Relaxed structures: Ag3In

The crystal structure of Ag3In was changed from P-6m2 to Pm-3m or Cmmm. The composition was held, and the atoms and the lattice relaxed within each structure's symmetry.

Ag3In (P-6m2), relaxed in PBE (VASP):
{"group": "P-6m2", "cell": {"a": 3.089, "c": 9.443}, "sites": [["Ag", "1d", "1/3", "2/3", 0.5], ["Ag", "2i", "2/3", "1/3", 0.2572], ["In", "1a", 0, 0, 0]]}

Ag3In (P-6m2), relaxed in PBEsol (SIESTA):
{"group": "P-6m2", "cell": {"a": 3.012, "c": 9.305}, "sites": [["Ag", "1d", "1/3", "2/3", 0.5], ["Ag", "2i", "2/3", "1/3", 0.257], ["In", "1a", 0, 0, 0]]}

Ag3In (Cmmm), unstable to distortion according to a learned potential, relaxed in PBE (VASP):
{"group": "Cmmm", "cell": {"a": 3.208, "b": 5.053, "c": 9.747}, "sites": [["Ag", "2d", 0, 0, 0.5], ["Ag", "4l", 0, 0.5, 0.2592], ["In", "2a", 0, 0, 0]]}
